Tetragonal Ir3Ni2Si10 from first principles

Ir3Ni2Si10 was built from Co3Ni2Si10 (I4/mmm; itself made from CoSi2 by substitution) by replacing Co by Ir.

Method
We optimised the atoms and lattice with plane-wave PBE in VASP, keeping the symmetry. For comparison we relaxed it with the machine-learned potential PET-OMat-S.

Computing times, on virtual CPUs of a shared server
Method | k-points | One run
PBE (VASP) | 8×8×8 | 3.1 min on 6 CPUs
LAK (VASP) | 8×8×8 | 6.3 min on 16 CPUs
PET-OMat-S | n/a | under 1 s on 1 CPU
One run is the wall time to compute the 15-atom cell from scratch, at fixed geometry with those k-points, plus any analysis of its bands, orbitals and charges, which differs between methods.

The density of states is a broadened average over interpolated bands, and can be 20% or more from the value at the Fermi level itself. The properties listed below are for a state with no moment on Ni.

Structure
The crystal is tetragonal (I4/mmm). Its primitive cell in extended XYZ format, in Å:
15
Lattice="-2.8024 0 -2.8024 2.8024 0 -2.8024 -2.8024 -14.0512 0" pbc="T T T"
Si -1.401 -1.457 -1.401
Si -1.401 -12.594 -4.204
Si -1.401 -4.086 -4.204
Si -1.401 -1.457 -4.204
Si -1.401 -7.026 -1.401
Si -1.401 -4.086 -1.401
Si -1.401 -9.965 -4.204
Si -1.401 -7.026 -4.204
Si -1.401 -12.594 -1.401
Si -1.401 -9.965 -1.401
Ir 0 0 0
Ir -2.802 -5.51 -2.802
Ir 0 -8.541 -2.802
Ni -2.802 -11.284 -2.802
Ni 0 -2.768 -2.802

Properties
Method | Formation energy (eV/atom) | Volume per atom (Å³) | Bulk modulus (GPa) | Density of states within 0.4 eV of E_F (states/eV per atom)
PBE | −0.462 | 14.71 | n/a | 0.25
PET-OMat-S | −0.448 | 14.69 | 164 | n/a

It has no band gap in PBE.

Stability
At 0 K, PET-OMat-S finds no imaginary vibration in a supercell of 60 atoms.